Relaxed structures: Cd2ZnS3

In Cd2ZnS3, every Zn atom was replaced by Mg or Hg. Each began in the structure of Cd2ZnS3, and the atoms and the lattice relaxed within its symmetry.

Cd2ZnS3 (P3m1), relaxed in PBEsol (VASP):
{"group": "P3m1", "cell": {"a": 4.0, "c": 9.908}, "sites": [["Cd", "1a", 0, 0, 0.9945], ["Cd", "1c", "2/3", "1/3", 0.3444], ["S", "1a", 0, 0, 0.2476], ["S", "1b", "1/3", "2/3", 0.8992], ["S", "1c", "2/3", "1/3", 0.5985], ["Zn", "1b", "1/3", "2/3", 0.6658]]}

Cd2ZnS3 (P3m1), relaxed in PBE+D3 (CP2K):
{"group": "P3m1", "cell": {"a": 4.028, "c": 9.962}, "sites": [["Cd", "1a", 0, 0, 0.9946], ["Cd", "1c", "2/3", "1/3", 0.3446], ["S", "1a", 0, 0, 0.2481], ["S", "1b", "1/3", "2/3", 0.8992], ["S", "1c", "2/3", "1/3", 0.5988], ["Zn", "1b", "1/3", "2/3", 0.6646]]}

Cd2HgS3 (P3m1), relaxed in PBEsol (VASP):
{"group": "P3m1", "cell": {"a": 4.141, "c": 10.121}, "sites": [["Cd", "1a", 0, 0, 0.0002], ["Cd", "1c", "2/3", "1/3", 0.3319], ["Hg", "1b", "1/3", "2/3", 0.6673], ["S", "1a", 0, 0, 0.2502], ["S", "1b", "1/3", "2/3", 0.9189], ["S", "1c", "2/3", "1/3", 0.5816]]}

Cd2HgS3 (P3m1), relaxed in PBE+D3 (CP2K):
{"group": "P3m1", "cell": {"a": 4.167, "c": 10.187}, "sites": [["Cd", "1a", 0, 0, 0], ["Cd", "1c", "2/3", "1/3", 0.3317], ["Hg", "1b", "1/3", "2/3", 0.6676], ["S", "1a", 0, 0, 0.2501], ["S", "1b", "1/3", "2/3", 0.9195], ["S", "1c", "2/3", "1/3", 0.5811]]}
